Relaxed structures: NbCo2Ga

In NbCo2Ga, one Ga atom in 8 was replaced by Cd, In or Sn. All runs used one cell of 32 atoms, in which the atoms and the lattice relaxed.

NbCo2Ga (Fm-3m), spin-polarized, relaxed in r2SCAN:
{"group": "Fm-3m", "cell": {"a": 5.924}, "sites": [["Co", "8c", 0.25, 0.25, 0.25], ["Ga", "4b", 0, 0, 0.5], ["Nb", "4a", 0, 0, 0]]}

NbCo2Ga (Fm-3m), spin-polarized, relaxed in r2SCAN+rVV10:
{"group": "Fm-3m", "cell": {"a": 5.906}, "sites": [["Co", "8c", 0.25, 0.25, 0.25], ["Ga", "4b", 0, 0, 0.5], ["Nb", "4a", 0, 0, 0]]}

Cd substituting for Ga in NbCo2Ga (Fm-3m), 1 in 8, spin-polarized, relaxed in r2SCAN:
{"group": "Fm-3m", "cell": {"a": 11.889}, "sites": [["Cd", "4b", 0, 0, 0.5], ["Co", "32f", 0.1245, 0.1245, 0.1245], ["Co", "32f", 0.1283, 0.1283, 0.3717], ["Ga", "4a", 0, 0, 0], ["Ga", "24d", 0, 0.25, 0.25], ["Nb", "8c", 0.25, 0.25, 0.25], ["Nb", "24e", 0, 0, 0.2493]]}

Cd substituting for Ga in NbCo2Ga (Fm-3m), 1 in 8, spin-polarized, relaxed in PBEsol:
{"group": "Fm-3m", "cell": {"a": 11.805}, "sites": [["Cd", "4b", 0, 0, 0.5], ["Co", "32f", 0.1244, 0.1244, 0.1244], ["Co", "32f", 0.1285, 0.1285, 0.3715], ["Ga", "4a", 0, 0, 0], ["Ga", "24d", 0, 0.25, 0.25], ["Nb", "8c", 0.25, 0.25, 0.25], ["Nb", "24e", 0, 0, 0.2496]]}

Cd substituting for Ga in NbCo2Ga (Fm-3m), 1 in 8, spin-polarized, relaxed in r2SCAN+rVV10:
{"group": "Fm-3m", "cell": {"a": 11.854}, "sites": [["Cd", "4b", 0, 0, 0.5], ["Co", "32f", 0.1245, 0.1245, 0.1245], ["Co", "32f", 0.1282, 0.1282, 0.3718], ["Ga", "4a", 0, 0, 0], ["Ga", "24d", 0, 0.25, 0.25], ["Nb", "8c", 0.25, 0.25, 0.25], ["Nb", "24e", 0, 0, 0.2494]]}

In substituting for Ga in NbCo2Ga (Fm-3m), 1 in 8, spin-polarized, relaxed in r2SCAN:
{"group": "Fm-3m", "cell": {"a": 11.904}, "sites": [["Co", "32f", 0.1248, 0.1248, 0.1248], ["Co", "32f", 0.1278, 0.1278, 0.3722], ["Ga", "4a", 0, 0, 0], ["Ga", "24d", 0, 0.25, 0.25], ["In", "4b", 0, 0, 0.5], ["Nb", "8c", 0.25, 0.25, 0.25], ["Nb", "24e", 0, 0, 0.2481]]}

In substituting for Ga in NbCo2Ga (Fm-3m), 1 in 8, spin-polarized, relaxed in PBEsol:
{"group": "Fm-3m", "cell": {"a": 11.82}, "sites": [["Co", "32f", 0.1247, 0.1247, 0.1247], ["Co", "32f", 0.1281, 0.1281, 0.3719], ["Ga", "4a", 0, 0, 0], ["Ga", "24d", 0, 0.25, 0.25], ["In", "4b", 0, 0, 0.5], ["Nb", "8c", 0.25, 0.25, 0.25], ["Nb", "24e", 0, 0, 0.2483]]}

In substituting for Ga in NbCo2Ga (Fm-3m), 1 in 8, spin-polarized, relaxed in r2SCAN+rVV10:
{"group": "Fm-3m", "cell": {"a": 11.869}, "sites": [["Co", "32f", 0.1248, 0.1248, 0.1248], ["Co", "32f", 0.1278, 0.1278, 0.3722], ["Ga", "4a", 0, 0, 0], ["Ga", "24d", 0, 0.25, 0.25], ["In", "4b", 0, 0, 0.5], ["Nb", "8c", 0.25, 0.25, 0.25], ["Nb", "24e", 0, 0, 0.2482]]}

Sn substituting for Ga in NbCo2Ga (Fm-3m), 1 in 8, spin-polarized, relaxed in r2SCAN:
{"group": "Fm-3m", "cell": {"a": 11.911}, "sites": [["Co", "32f", 0.1249, 0.1249, 0.1249], ["Co", "32f", 0.1272, 0.1272, 0.3728], ["Ga", "4a", 0, 0, 0], ["Ga", "24d", 0, 0.25, 0.25], ["Nb", "8c", 0.25, 0.25, 0.25], ["Nb", "24e", 0, 0, 0.2474], ["Sn", "4b", 0, 0, 0.5]]}

Sn substituting for Ga in NbCo2Ga (Fm-3m), 1 in 8, spin-polarized, relaxed in PBEsol:
{"group": "Fm-3m", "cell": {"a": 11.828}, "sites": [["Co", "32f", 0.1248, 0.1248, 0.1248], ["Co", "32f", 0.1274, 0.1274, 0.3726], ["Ga", "4a", 0, 0, 0], ["Ga", "24d", 0, 0.25, 0.25], ["Nb", "8c", 0.25, 0.25, 0.25], ["Nb", "24e", 0, 0, 0.2475], ["Sn", "4b", 0, 0, 0.5]]}

Sn substituting for Ga in NbCo2Ga (Fm-3m), 1 in 8, spin-polarized, relaxed in r2SCAN+rVV10:
{"group": "Fm-3m", "cell": {"a": 11.876}, "sites": [["Co", "32f", 0.1249, 0.1249, 0.1249], ["Co", "32f", 0.1272, 0.1272, 0.3728], ["Ga", "4a", 0, 0, 0], ["Ga", "24d", 0, 0.25, 0.25], ["Nb", "8c", 0.25, 0.25, 0.25], ["Nb", "24e", 0, 0, 0.2474], ["Sn", "4b", 0, 0, 0.5]]}
